Relaxed structures: Ga7P4As2Sb

One point defect at a time was put into Ga7P4As2Sb: Ga vacancy (next to 1 As, 1 P and 2 Sb); Cu interstitial. The perfect cell has 28 atoms. Its lattice was held, and the atoms relaxed.

Ga7P4As2Sb (P1), relaxed in PBEsol (VASP):
28
Lattice="-6.5522 1.9787 -0.0019 0 7.9146 0 1.1878 -3.9573 -11.8141" pbc="T T T"
Ga -5.36 1.978 -11.577
Ga -5.36 5.936 -11.577
As -1.228 0.001 -11.387
As -1.228 3.958 -11.387
Ga -1.89 -1.978 -10.118
Ga -1.89 1.98 -10.118
P -4.18 1.978 -9.555
P -4.18 5.935 -9.555
Ga -4.735 0 -8.351
Ga -4.735 3.957 -8.351
As -0.625 -1.978 -8.016
As -0.625 1.98 -8.016
Ga -1.245 0.001 -6.726
Ga -1.245 3.959 -6.726
P -3.585 0 -6.282
P -3.585 3.957 -6.282
Ga -4.197 1.979 -5.093
Ga -4.197 5.936 -5.093
P 0.001 -0.001 -4.722
P 0.001 3.956 -4.722
Ga -0.639 1.978 -3.565
Ga -0.639 5.935 -3.565
P -2.936 1.978 -3.076
P -2.936 5.936 -3.076
Ga -3.39 3.958 -1.827
Ga -3.39 7.915 -1.827
Sb -5.929 3.956 -1.279
Sb -5.929 7.914 -1.279

A neutral Ga vacancy (next to 1 As, 1 P and 2 Sb) in Ga7P4As2Sb (P1), 28-atom cell, relaxed in PBEsol (VASP):
27
Lattice="-6.5522 1.9787 -0.0019 0 7.9146 0 1.1878 -3.9573 -11.8141" pbc="T T T"
Ga -5.368 1.998 -11.577
As -0.961 3.89 -11.51
As -1.236 -0.04 -11.393
Ga -1.833 -2.11 -10.16
Ga -1.843 2.014 -10.164
P -4.188 5.832 -9.837
P -4.147 1.953 -9.574
Ga -4.664 -0.142 -8.492
Ga -4.692 3.994 -8.424
As -0.565 -2.013 -8.038
As -0.593 1.994 -8.012
Ga -1.226 -0.022 -6.764
Ga -1.235 3.969 -6.677
P -3.579 -0.031 -6.346
P -3.593 3.97 -6.296
Ga -4.205 1.961 -5.14
Ga -4.211 5.947 -5.083
P -0.012 0 -4.725
P -0.016 4.015 -4.606
Ga -0.631 1.967 -3.528
Ga -0.662 6.025 -3.406
P -2.957 1.97 -3.101
P -3.036 5.988 -3.006
Ga -3.459 3.937 -1.837
Ga -3.501 7.984 -1.73
Sb -6 3.681 -1.182
Sb -6.098 8.439 -0.961

A neutral Cu interstitial in Ga7P4As2Sb (P1), 28-atom cell, relaxed in PBEsol (VASP):
29
Lattice="-6.5522 1.9787 -0.0019 0 7.9146 0 1.1878 -3.9573 -11.8141" pbc="T T T"
Ga -5.373 1.981 -11.533
Ga -5.35 5.948 -11.478
As -1.249 -0.02 -11.395
As -1.226 3.983 -11.373
Ga -1.883 -1.976 -10.072
Ga -1.939 1.981 -10.137
P -4.204 1.98 -9.504
P -4.161 5.936 -9.493
Ga -4.74 -0.005 -8.31
Ga -4.757 3.962 -8.31
As -0.622 -1.979 -7.982
As -0.648 1.988 -8.023
Ga -1.245 0.009 -6.722
Ga -1.26 3.955 -6.713
P -3.575 -0.013 -6.267
P -3.594 3.965 -6.259
Ga -4.215 1.967 -5.14
Ga -4.195 5.941 -5.065
P 0.003 -0.014 -4.722
P 0.007 3.971 -4.718
Ga -0.586 1.98 -3.607
Ga -0.644 5.931 -3.548
P -2.891 1.967 -3.174
P -2.95 5.933 -3.032
Ga -3.346 3.844 -1.877
Ga -3.324 8.013 -1.856
Sb -5.94 3.912 -1.279
Sb -5.924 7.972 -1.257
Cu -4.221 5.93 -0.839
